Orthorhombic ZnInGaSnN4 from first principles

This crystal was derived from ZnGa2SnN4 (Pmm2; itself made from GaAlP2 by substitution) by replacing 50% of the Ga by In in an ordered pattern, then rearranging the Zn and Sn atoms into a pattern of space group Cm.

VASP relaxed the cell in r2SCAN, with PBE PAW potentials (N, Zn, Ga_d, In_d, Sn_d), a 520 eV cutoff, Gaussian smearing of 0.02 eV. That geometry also served for the hybrid HSE06 (VASP). A copy was also relaxed with PBEsol (VASP).

Computing times, on virtual CPUs of a shared AMD EPYC server
Method | k-points | One run
r2SCAN (VASP) | 5×5×4 | 4.6 min on 12 CPUs
PBEsol (VASP) | 5×5×4 | 3.7 min on 4 CPUs
r2SCAN+rVV10 (VASP) | 5×5×4 | 11 min on 6 CPUs
OFR2 (VASP) | 5×5×4 | 3.8 min on 6 CPUs
CAM-B3LYP (VASP) | 3×3×2 | 9.2 min on 16 CPUs
HSE06 (VASP) | 3×3×2 | 6.8 min on 16 CPUs
One run is the wall time to compute the 16-atom cell from scratch, at fixed geometry with those k-points, plus any analysis of its bands, orbitals and charges, which differs between methods.

The crystal is orthorhombic (Amm2). Its primitive cell in fractional coordinates:
a, b, c = 5.825, 5.825, 6.773 Å; α, β, γ = 90°, 90°, 70.38°
N 0.3924 0.8924 0.25
N 0.8866 0.3866 0.25
N 0.8709 0.8801 0.9821
N 0.3801 0.3709 0.9821
N 0.3628 0.8628 0.75
N 0.8621 0.3621 0.75
N 0.8709 0.8801 0.5179
N 0.3801 0.3709 0.5179
Zn 0.4934 0.9934 0.9881
Zn 0.4934 0.9934 0.5119
Sn 0.0049 0.5049 0.9907
Sn 0.0049 0.5049 0.5093
In 0.01 0.9907 0.25
In 0.4907 0.51 0.25
Ga 0.01 0.9869 0.75
Ga 0.4869 0.51 0.75

Band gap (eV): r2SCAN gives 0.00, HSE06 gives 0.33, PBEsol gives 0.00
Formation energy (eV/atom): r2SCAN gives −0.174, PBEsol gives −0.127
Volume per atom (Å³): r2SCAN gives 13.53, PBEsol gives 13.42

It has no band gap in r2SCAN.

At 0 K, the machine-learned potential PET-OMat-S finds no imaginary vibration at the zone centre. In r2SCAN another ordering, of space group Aem2, lies 62 meV/atom lower.